Relaxed structures: KNaTe

Films of KNaTe with (001) faces were cut to different thicknesses. Each has the bulk's composition, and bare surfaces. The in-plane lattice was held at the bulk's, and all atoms relaxed.

The (001) surface of KNaTe (Pnma), 18.7 Å film, relaxed in PBE (VASP):
24
Lattice="8.6425 0 0 0 5.1487 0 0 0 30.5169" pbc="T T F"
K 8.404 1.287 6.561
Te 6.354 3.862 7.328
Na 3.355 3.862 7.652
Na 5.555 1.287 8.852
Te 2.328 1.287 9.094
K 8.524 3.862 10.012
K 4.254 3.862 11.178
Te 6.702 1.287 11.948
Na 1.259 1.287 12.188
Na 7.381 3.862 13.619
Te 1.939 3.862 13.878
K 4.444 1.287 14.682
K 0.122 1.287 15.835
Te 6.26 3.862 16.639
Na 3.06 3.862 16.898
Na 5.58 1.287 18.329
Te 2.381 1.287 18.569
K 8.575 3.862 19.339
K 4.202 3.862 20.504
Te 6.649 1.287 21.423
Na 1.234 1.287 21.665
Na 7.676 3.862 22.865
Te 2.032 3.862 23.189
K 4.082 1.287 23.956
